Relaxed structures: Ta4Se3S5

The S and Se atoms of Ta4Se3S5 were arranged in different patterns on the sites that they share. All patterns used one cell of 12 atoms with 8 of these sites, and the atoms and the lattice relaxed.

Ta4Se3S5 (Cm), Cm order with 58% unlike pairs, relaxed in r2SCAN+D3(BJ):
{"group": "Cm", "cell": {"a": 11.778, "b": 6.809, "c": 7.434, "beta": 122.97}, "sites": [["S", "2a", 0.251, 0, 0.2451], ["S", "4b", 0.0017, 0.2505, 0.7628], ["S", "4b", 0.499, 0.2503, 0.2403], ["Se", "2a", 0.2412, 0, 0.731], ["Se", "2a", 0.2423, 0.5, 0.7357], ["Se", "2a", 0.2606, 0.5, 0.2717], ["Ta", "2a", 0.0009, 0.5, 0.0028], ["Ta", "2a", 0.0027, 0, 0.0025], ["Ta", "4b", 0.2499, 0.2468, 0.0025]]}

Ta4Se3S5 (Cm), Cm order with 58% unlike pairs, relaxed in rVV10:
{"group": "Cm", "cell": {"a": 11.927, "b": 6.896, "c": 7.523, "beta": 123.46}, "sites": [["S", "2a", 0.2529, 0, 0.2478], ["S", "4b", 0, 0.2506, 0.7608], ["S", "4b", 0.0008, 0.2497, 0.2423], ["Se", "2a", 0.2387, 0, 0.7268], ["Se", "2a", 0.2398, 0.5, 0.7318], ["Se", "2a", 0.2633, 0.5, 0.2761], ["Ta", "2a", 0.001, 0.5, 0.0028], ["Ta", "2a", 0.0028, 0, 0.0027], ["Ta", "4b", 0.2499, 0.2466, 0.0028]]}

Ta4Se3S5 (R3m), relaxed in rVV10:
{"group": "R3m", "cell": {"a": 6.895, "c": 18.765}, "sites": [["S", "3a", 0, 0, 0.2548], ["S", "3a", 0, 0, 0.7491], ["S", "9b", 0.0008, 0.5004, 0.7508], ["Se", "9b", 0.0005, 0.5003, 0.2452], ["Ta", "3a", 0, 0, 0.0032], ["Ta", "9b", 0.004, 0.502, 0.0032]]}

Ta4Se3S5 (Cm), Cm order with 50% unlike pairs, relaxed in r2SCAN+D3(BJ):
{"group": "Cm", "cell": {"a": 11.787, "b": 6.813, "c": 7.342, "beta": 121.8}, "sites": [["S", "2a", 0.2449, 0.5, 0.2303], ["S", "2a", 0.2532, 0.5, 0.7483], ["S", "2a", 0.2547, 0, 0.7532], ["S", "4b", 0.4974, 0.2496, 0.2347], ["Se", "2a", 0.2535, 0, 0.2568], ["Se", "4b", 0.4968, 0.2507, 0.7262], ["Ta", "2a", 0.4963, 0.5, 0.9926], ["Ta", "2a", 0.4986, 0, 0.9925], ["Ta", "4b", 0.2536, 0.253, 0.9928]]}

Ta4Se3S5 (Cm), Cm order with 50% unlike pairs, relaxed in rVV10:
{"group": "Cm", "cell": {"a": 11.936, "b": 6.9, "c": 7.387, "beta": 121.76}, "sites": [["S", "2a", 0.245, 0.5, 0.2324], ["S", "2a", 0.253, 0.5, 0.7459], ["S", "2a", 0.2546, 0, 0.7514], ["S", "4b", 0.4977, 0.2495, 0.2371], ["Se", "2a", 0.2541, 0, 0.2606], ["Se", "4b", 0.4963, 0.2508, 0.7225], ["Ta", "2a", 0.4962, 0.5, 0.9928], ["Ta", "2a", 0.4987, 0, 0.9929], ["Ta", "4b", 0.2537, 0.2531, 0.9929]]}
